Hexagonal TiPt6Ge6 from first principles

This crystal was modelled from TiCo6Ge6 (P6/mmm) by replacing Co by Pt.

Structure relaxed by r2SCAN in our DFT code. Also run on that structure: the hybrid HSE06 (our DFT code). Relaxed separately: PBEsol (our DFT code).

Computing times, on virtual CPUs of a shared Intel Xeon server
Method | k-points | One run
r2SCAN (our DFT code) | 7×7×4 | 1.9 min on 4 CPUs
r2SCAN (VASP) | 7×7×4 | not given
PBEsol (our DFT code) | 7×7×4 | 2.6 min on 2 CPUs
r2SCAN+rVV10 (our DFT code) | 7×7×4 | 3.6 min on 2 CPUs
MS1 (VASP) | 7×7×4 | not given
HSE06 (our DFT code) | 7×7×4 | 3.5 min on 16 CPUs
HISS (our DFT code) | 7×7×4 | 5.6 min on 16 CPUs
PBEsol+DMFT (w2dynamics) | 8×8×4 | not given
One run is the wall time to compute the 13-atom cell from scratch, at fixed geometry with those k-points, plus any analysis of its bands, orbitals and charges, which differs between methods. DMFT's k-points and times are for primitive cells, which can have fewer atoms, and one run covers its bands and all the iterations of its loop.

A machine-learned potential finds that this structure, once disturbed, distorts and gains at least 107 meV per atom. r2SCAN tends to overstate a metal's moments. HSE06 tends to make a metal's bands too wide and its moments too large, so a GGA is often nearer to measurement. The density of states is a broadened average over interpolated bands, and can be 20% or more from the value at the Fermi level itself. Bulk TiPt6Ge6 was computed with parallel spins. At its relaxed geometry under PBEsol, the lower of two antiparallel starts ends within 15 meV per magnetic atom, so the true order is left open. That test may not hold for r2SCAN, which finds much larger moments. A review of the runs doubts the density of states from r2SCAN (our DFT code) and r2SCAN+rVV10 (our DFT code), as the average over energy may be far from the value at the Fermi level itself, and can even change the other way.

Property | r2SCAN | HSE06 | PBEsol
Formation energy (eV/atom) | −0.183 | n/a | −0.241
Spin moment per atom (μB) | 0.09 | 0.12 | 0.06
Volume per atom (Å³) | 16.67 | n/a | 16.38
Density of states within 0.4 eV of E_F (states/eV per atom) | 0.57 | 0.40 | 0.67

It has no band gap in r2SCAN, and the states at the Fermi level are mainly Pt d and Ti d. It has none in HSE06 or HISS either. Dynamical mean-field theory (PBEsol+DMFT in w2dynamics; U = 3.7 eV and J = 0.57 eV on Ti d) describes the paramagnet at 600 K. Such results depend on U and J. The paramagnet is a Fermi liquid. It has a mass enhancement of 1.4 and unscreened d moments of up to 0.8 μB.

At 0 K, PBEsol finds a vibration that is very soft or unstable.

The crystal is hexagonal (P6/mmm). Its primitive cell in fractional coordinates:
a, b, c = 5.635, 5.635, 7.879 Å; α, β, γ = 90°, 90°, 120°
Ti 0 0 0
Pt 0.5 0 0.2498
Pt 0.5 0 0.7502
Pt 0.5 0.5 0.2498
Pt 0.5 0.5 0.7502
Pt 0 0.5 0.2498
Pt 0 0.5 0.7502
Ge 0.3333 0.6667 0
Ge 0.6667 0.3333 0
Ge 0.3333 0.6667 0.5
Ge 0.6667 0.3333 0.5
Ge 0 0 0.3349
Ge 0 0 0.6651